Relaxed structures: Sr6S5Se

In Sr6S5Se, one Sr atom in 24 (site 1 of 2) was replaced by Sc, Ba or Lu. All runs used one cell of 48 atoms, in which the atoms and the lattice relaxed.

Sr6S5Se (C2/m), relaxed in r2SCAN:
{"group": "C2/m", "cell": {"a": 7.449, "b": 12.902, "c": 7.448, "beta": 109.48}, "sites": [["S", "2d", 0, 0.5, 0.5], ["S", "4g", 0, 0.3333, 0], ["S", "4h", 0, 0.166, 0.5], ["Se", "2a", 0, 0, 0], ["Sr", "4i", 0.2457, 0.5, 0.2535], ["Sr", "8j", 0.2464, 0.3306, 0.7478]]}

Sc substituting for Sr (site 1 of 2) in Sr6S5Se (C2/m), 1 in 24, relaxed in r2SCAN:
48
Lattice="-6.1625 6.4072 6.9761 -6.1625 -6.4072 6.9761 8.6295 -6.4072 6.9788" pbc="T T T"
S -1.138 -1.964 3.619
Sr -0.019 -4.216 5.215
Sr -3.708 -2.163 5.211
Sc 0.055 0 5.202
Sr -3.708 2.163 5.211
S 1.139 -1.965 6.832
Se -2.285 0 6.841
Se 1.207 -6.407 6.986
Se 8.628 -6.407 6.977
S -2.473 -4.278 6.988
S 4.927 -4.261 6.996
S -6.146 -2.136 6.988
S -6.146 2.136 6.988
Sr 2.469 -4.224 8.721
Sr -1.208 -2.16 8.72
Sr -4.923 0 8.723
Sr -1.208 2.16 8.72
Sr -1.313 -6.407 8.761
Sr 6.134 -6.407 8.77
Sr -4.918 -4.246 8.758
Sr -4.918 4.246 8.758
S 3.683 -6.407 10.45
S 3.704 -2.137 10.449
S -0.016 -8.532 10.452
S -0.016 -4.283 10.452
S -3.686 -2.121 10.456
S -7.368 0 10.455
S 0.004 0 10.463
S -3.686 2.121 10.456
S -3.899 -6.407 10.615
S -7.3 -4.443 10.595
Sr 1.212 -10.642 12.193
Sr -2.498 -8.568 12.204
Sr 1.274 -6.407 12.187
Sr -2.498 -4.246 12.204
Sr -6.182 -2.192 12.191
Sr 1.212 -2.173 12.193
Sr -9.817 0 12.174
Sr -2.423 0 12.197
S -5.024 -4.442 13.808
Se -1.21 -6.407 13.976
S -8.636 -2.13 13.964
S -1.236 -2.147 13.972
Sr 0.048 -8.597 15.739
Sr -3.745 -6.407 15.695
Sr 0.048 -4.218 15.739
Sr -3.693 -2.183 15.697
S -2.458 -4.271 17.425

Sc substituting for Sr (site 1 of 2) in Sr6S5Se (C2/m), 1 in 24, relaxed in PBEsol:
48
Lattice="-6.0858 6.3275 6.8904 -6.0858 -6.3275 6.8904 8.5212 -6.3275 6.8922" pbc="T T T"
S -1.119 -1.928 3.581
Sr -0.02 -4.163 5.149
Sr -3.665 -2.137 5.144
Sc 0.054 0 5.137
Sr -3.665 2.137 5.144
S 1.119 -1.931 6.741
Se -2.252 0 6.752
Se 1.187 -6.328 6.901
Se 8.52 -6.328 6.891
S -2.443 -4.223 6.901
S 4.864 -4.207 6.911
S -6.069 -2.11 6.903
S -6.069 2.11 6.903
Sr -4.855 -4.192 8.65
Sr 2.436 -4.169 8.612
Sr -1.194 -2.134 8.614
Sr -4.858 0 8.613
Sr -1.194 2.134 8.614
Sr -4.855 4.192 8.65
Sr -1.302 -6.328 8.655
Sr 6.055 -6.328 8.66
S -0.017 -8.423 10.323
S 3.635 -6.328 10.317
S -0.017 -4.233 10.323
S -3.64 -2.093 10.329
S 3.658 -2.107 10.319
S -7.272 0 10.325
S 0.002 0 10.334
S -3.64 2.093 10.329
S -3.855 -6.328 10.488
S -7.205 -4.4 10.471
Sr 1.196 -10.509 12.041
Sr 1.258 -6.328 12.037
Sr -6.106 -2.165 12.04
Sr 1.196 -2.146 12.041
Sr -9.693 0 12.024
Sr -2.395 0 12.048
Sr -2.466 -8.462 12.055
Sr -2.466 -4.193 12.055
S -4.967 -4.396 13.632
Se -1.193 -6.328 13.808
S -8.529 -2.105 13.791
S -1.221 -2.121 13.802
Sr 0.049 -8.493 15.548
Sr -3.699 -6.328 15.504
Sr 0.049 -4.162 15.548
Sr -3.65 -2.158 15.503
S -2.428 -4.22 17.209

Sc substituting for Sr (site 1 of 2) in Sr6S5Se (C2/m), 1 in 24, relaxed in HSE06:
48
Lattice="-6.1548 6.3982 6.9661 -6.1548 -6.3982 6.9661 8.6179 -6.3982 6.968" pbc="T T T"
S -1.132 -1.954 3.62
Sr -0.02 -4.206 5.207
Sr -3.704 -2.161 5.205
Sc 0.057 0 5.193
Sr -3.704 2.161 5.205
S 1.132 -1.953 6.814
Se -2.281 0 6.829
Se 1.206 -6.398 6.974
S -2.471 -4.273 6.978
S 4.92 -4.254 6.987
S -6.139 -2.133 6.978
S -6.139 2.133 6.978
Sr -1.309 -6.398 8.746
Sr -4.912 -4.24 8.747
Sr 2.468 -4.221 8.71
Sr -1.207 -2.157 8.705
Sr -4.92 0 8.714
Sr -1.207 2.157 8.705
Sr -4.912 4.24 8.747
Sr 6.127 -6.398 8.761
S -0.016 -8.52 10.436
S 3.678 -6.398 10.436
S -0.016 -4.276 10.436
S -3.681 -2.118 10.441
S 3.699 -2.135 10.433
S -7.36 0 10.44
S 0.003 0 10.448
S -3.681 2.118 10.441
S -3.898 -6.398 10.602
S -7.287 -4.444 10.586
Sr 1.209 -10.626 12.175
Sr -2.497 -8.557 12.185
Sr 1.273 -6.398 12.169
Sr -2.497 -4.239 12.185
Sr -6.175 -2.192 12.173
Sr 1.209 -2.171 12.175
Sr -9.804 0 12.156
Sr -2.419 0 12.178
S -5.022 -4.445 13.78
S -8.625 -2.125 13.944
Se 2.461 0 13.932
Se -1.209 -6.398 13.955
S -1.235 -2.144 13.953
Sr 0.047 -8.584 15.715
Sr -3.744 -6.398 15.67
Sr 0.047 -4.212 15.715
Sr -3.686 -2.178 15.676
S -2.456 -4.263 17.399

Ba substituting for Sr (site 1 of 2) in Sr6S5Se (C2/m), 1 in 24, relaxed in r2SCAN:
48
Lattice="-6.2281 6.4698 7.0435 -6.2281 -6.4698 7.0435 8.7153 -6.4698 7.0408" pbc="T T T"
Se 0.002 0 0.004
S -1.279 -2.203 3.477
Sr -0.024 -4.291 5.266
Sr -3.768 -2.2 5.27
Ba 0.042 0 5.257
Sr -3.768 2.2 5.27
S -2.486 -4.308 7.038
S 4.981 -4.318 7.034
S 1.274 -2.212 7.091
Se -2.556 0 7.094
Sr -1.26 -6.47 8.813
Sr 6.177 -6.47 8.811
Sr -4.956 -4.267 8.803
Sr 2.524 -4.29 8.833
Sr -1.229 -2.201 8.833
Sr -5.053 0 8.843
Sr -1.229 2.201 8.833
Sr -4.956 4.267 8.803
S -3.67 -6.47 10.511
S -7.507 -4.267 10.521
S 0.005 -8.618 10.569
S 3.745 -6.47 10.574
S 0.005 -4.321 10.569
S -3.745 -2.153 10.568
S 3.731 -2.144 10.571
S -7.488 0 10.569
S -0.005 0 10.562
S -3.745 2.153 10.568
Sr 1.222 -10.749 12.309
Sr -2.502 -8.673 12.305
Sr 1.283 -6.47 12.3
Sr -2.502 -4.266 12.305
Sr -6.252 -2.179 12.309
Sr 1.222 -2.191 12.309
Sr -9.925 0 12.306
Sr -2.453 0 12.295
S 2.479 -8.625 14.08
Se -1.265 -6.47 14.072
S -4.954 -4.258 14.134
S 2.479 -4.315 14.08
S -8.714 -2.161 14.082
S -1.247 -2.152 14.077
Se -4.97 0 14.081
Sr 0.001 -8.649 15.847
Sr 0.001 -4.291 15.847
Sr -3.775 -6.47 15.888
Sr -3.704 -2.18 15.876
S -2.497 -4.326 17.614

Ba substituting for Sr (site 1 of 2) in Sr6S5Se (C2/m), 1 in 24, relaxed in PBEsol:
48
Lattice="-6.1516 6.3901 6.9568 -6.1516 -6.3901 6.9568 8.6079 -6.3901 6.9539" pbc="T T T"
Se 0.001 0 0.004
S -1.262 -2.172 3.436
Sr -0.024 -4.237 5.2
Sr -3.722 -2.174 5.205
Ba 0.043 0 5.192
Sr -3.722 2.174 5.205
S 4.92 -4.265 6.947
S -2.456 -4.256 6.952
S 1.257 -2.184 7.002
Se -2.523 0 7.005
Sr -1.245 -6.39 8.704
Sr 6.1 -6.39 8.703
Sr -4.895 -4.213 8.696
Sr 2.494 -4.237 8.725
Sr -1.213 -2.175 8.724
Sr -4.992 0 8.734
Sr -1.213 2.175 8.724
Sr -4.895 4.213 8.696
S 0.005 -8.51 10.438
S -3.627 -6.39 10.382
S 3.7 -6.39 10.445
S 0.005 -4.271 10.438
S -7.414 -4.218 10.393
S -3.699 -2.124 10.437
S 3.685 -2.115 10.44
S -7.397 0 10.44
S -0.004 0 10.432
S -3.699 2.124 10.437
Sr 1.268 -6.39 12.149
Sr -2.421 0 12.143
Sr 1.206 -10.615 12.156
Sr -2.473 -8.568 12.151
Sr -2.473 -4.213 12.151
Sr -6.176 -2.153 12.156
Sr 1.206 -2.165 12.156
Sr -9.802 0 12.155
S 2.448 -8.519 13.907
Se -1.25 -6.39 13.897
S 2.448 -4.261 13.907
S -8.607 -2.134 13.909
S -1.232 -2.125 13.904
Se -4.908 0 13.907
S -4.894 -4.206 13.958
Sr 0.001 -8.543 15.652
Sr -3.731 -6.39 15.691
Sr 0.001 -4.237 15.652
Sr -3.658 -2.154 15.682
S -2.466 -4.275 17.397

Ba substituting for Sr (site 1 of 2) in Sr6S5Se (C2/m), 1 in 24, relaxed in HSE06:
48
Lattice="-6.2202 6.4613 7.0345 -6.2202 -6.4613 7.0345 8.7048 -6.4613 7.0322" pbc="T T T"
Se 0.002 0 0.004
S -1.276 -2.199 3.475
Ba 0.043 0 5.249
Sr -0.024 -4.284 5.259
Sr -3.765 -2.198 5.263
Sr -3.765 2.198 5.263
S -2.483 -4.303 7.029
S 4.975 -4.313 7.025
S 1.271 -2.207 7.08
Se -2.551 0 7.083
Sr -1.261 -6.461 8.804
Sr 6.168 -6.461 8.801
Sr -4.949 -4.26 8.791
Sr 2.52 -4.282 8.82
Sr -1.226 -2.199 8.821
Sr -5.046 0 8.832
Sr -1.226 2.2 8.821
Sr -4.949 4.26 8.791
S -3.667 -6.461 10.499
S -7.496 -4.263 10.509
S -0.005 0 10.549
S 0.005 -8.608 10.556
S 3.74 -6.461 10.56
S 0.005 -4.315 10.556
S -3.74 -2.151 10.555
S 3.727 -2.142 10.558
S -7.477 0 10.556
S -3.74 2.151 10.555
Sr 1.22 -10.733 12.294
Sr -2.499 -8.663 12.29
Sr 1.283 -6.461 12.284
Sr -2.499 -4.26 12.29
Sr -6.245 -2.177 12.293
Sr 1.22 -2.189 12.294
Sr -9.91 0 12.289
Sr -2.448 0 12.279
S 2.477 -8.614 14.062
Se -1.262 -6.461 14.055
S -4.949 -4.254 14.114
S 2.477 -4.309 14.062
S -8.703 -2.159 14.064
S -1.245 -2.149 14.06
Se -4.964 0 14.063
Sr 0.003 -8.64 15.828
Sr 0.003 -4.283 15.828
Sr -3.771 -6.461 15.87
Sr -3.7 -2.18 15.855
S -2.493 -4.32 17.592

Lu substituting for Sr (site 1 of 2) in Sr6S5Se (C2/m), 1 in 24, relaxed in r2SCAN:
48
Lattice="-6.1694 6.4129 6.9839 -6.1694 -6.4129 6.9839 8.6363 -6.4129 6.9839" pbc="T T T"
Se -0.002 0 0.001
S -1.146 -1.978 3.613
Sr -0.02 -4.236 5.219
Sr -3.724 -2.17 5.216
Lu 0.048 0 5.208
Sr -3.724 2.17 5.216
S 1.146 -1.982 6.85
Se -2.321 0 6.872
Se 1.213 -6.413 6.993
S -2.473 -4.279 6.993
S 4.93 -4.265 7.001
S -6.157 -2.137 6.996
S -6.157 2.137 6.996
Sr 2.475 -4.233 8.733
Sr -1.215 -2.167 8.739
Sr -4.941 0 8.739
Sr -1.215 2.167 8.739
Sr -1.306 -6.413 8.763
Sr 6.128 -6.413 8.764
Sr -4.918 -4.242 8.754
Sr -4.918 4.242 8.754
S -0.014 -8.539 10.462
S 3.689 -6.413 10.463
S -0.014 -4.287 10.462
S -3.695 -2.124 10.468
S 3.707 -2.137 10.46
S -7.383 0 10.467
S 0.002 0 10.471
S -3.695 2.124 10.468
S -3.875 -6.413 10.603
S -7.316 -4.435 10.597
Sr 1.212 -10.653 12.205
Sr -2.489 -8.584 12.216
Sr 1.273 -6.413 12.199
Sr -2.489 -4.242 12.216
Sr -6.19 -2.177 12.203
Sr 1.212 -2.173 12.205
Sr -9.829 0 12.189
Sr -2.427 0 12.208
S -5.023 -4.431 13.834
Se -1.219 -6.413 13.985
S -8.643 -2.134 13.977
S -1.239 -2.148 13.985
Sr 0.039 -8.599 15.75
Sr -3.742 -6.413 15.725
Sr 0.039 -4.227 15.75
Sr -3.694 -2.18 15.717
S -2.463 -4.276 17.444

Lu substituting for Sr (site 1 of 2) in Sr6S5Se (C2/m), 1 in 24, relaxed in PBEsol:
48
Lattice="-6.0935 6.3342 6.8982 -6.0935 -6.3342 6.8982 8.5294 -6.3342 6.8978" pbc="T T T"
Se -0.001 0 0.002
S -1.134 -1.953 3.566
Sr -3.68 -2.144 5.15
Lu 0.048 0 5.143
Sr -3.68 2.144 5.15
Sr -0.021 -4.182 5.154
S 1.133 -1.959 6.768
Se -2.295 0 6.789
Se 1.195 -6.334 6.908
S -2.442 -4.225 6.905
S 4.869 -4.213 6.914
S -6.081 -2.112 6.908
S -6.081 2.112 6.908
Sr -4.857 -4.189 8.647
Sr 2.443 -4.177 8.625
Sr -1.2 -2.142 8.633
Sr -4.879 0 8.63
Sr -1.2 2.142 8.633
Sr -4.857 4.189 8.647
Sr -1.294 -6.334 8.658
Sr 6.051 -6.334 8.655
S -0.014 -8.432 10.336
S 3.642 -6.334 10.332
S -0.014 -4.236 10.336
S -3.649 -2.097 10.341
S 3.66 -2.109 10.332
S -7.29 0 10.338
S 0.001 0 10.343
S -3.649 2.097 10.341
S -3.823 -6.334 10.47
S -7.227 -4.381 10.464
Sr 1.258 -6.334 12.049
Sr -9.706 0 12.038
Sr 1.196 -10.521 12.054
Sr -2.458 -8.479 12.066
Sr -2.458 -4.19 12.066
Sr -6.114 -2.152 12.052
Sr 1.196 -2.147 12.054
Sr -2.398 0 12.059
S -4.96 -4.375 13.667
Se -1.203 -6.334 13.817
S -8.536 -2.109 13.804
S -1.224 -2.121 13.812
Sr -3.697 -6.334 15.533
Sr -3.651 -2.157 15.523
Sr 0.04 -8.497 15.559
Sr 0.04 -4.171 15.559
S -2.434 -4.225 17.23

Lu substituting for Sr (site 1 of 2) in Sr6S5Se (C2/m), 1 in 24, relaxed in HSE06:
48
Lattice="-6.1636 6.4072 6.9756 -6.1636 -6.4072 6.9756 8.627 -6.4072 6.9747" pbc="T T T"
Se -0.002 0 0.002
S -1.147 -1.979 3.606
Sr -0.021 -4.232 5.213
Sr -3.721 -2.171 5.211
Lu 0.049 0 5.2
Sr -3.721 2.171 5.211
S 1.146 -1.981 6.843
Se -2.324 0 6.867
Se 1.214 -6.407 6.983
S -2.471 -4.276 6.984
S 4.925 -4.262 6.992
S -6.152 -2.135 6.987
S -6.152 2.135 6.987
Sr -1.301 -6.407 8.75
Sr -4.913 -4.237 8.743
Sr 2.475 -4.232 8.725
Sr -1.214 -2.167 8.728
Sr -4.942 0 8.734
Sr -1.214 2.167 8.728
Sr -4.913 4.237 8.743
Sr 6.121 -6.407 8.754
S 3.701 -2.137 10.446
S -0.014 -8.532 10.45
S 3.686 -6.407 10.452
S -0.014 -4.282 10.45
S -3.691 -2.123 10.456
S -7.379 0 10.455
S 0.001 0 10.458
S -3.691 2.123 10.456
S -3.866 -6.407 10.586
S -7.311 -4.428 10.582
Sr 1.209 -10.643 12.189
Sr -2.488 -8.579 12.2
Sr 1.272 -6.407 12.183
Sr -2.488 -4.236 12.2
Sr -6.185 -2.175 12.188
Sr 1.209 -2.172 12.189
Sr -9.819 0 12.173
Sr -2.424 0 12.192
S -5.017 -4.426 13.819
Se -1.22 -6.407 13.966
S -8.635 -2.131 13.96
S -1.238 -2.145 13.968
Sr 0.037 -8.589 15.728
Sr -3.741 -6.407 15.707
Sr 0.037 -4.225 15.728
Sr -3.688 -2.175 15.701
S -2.463 -4.271 17.422
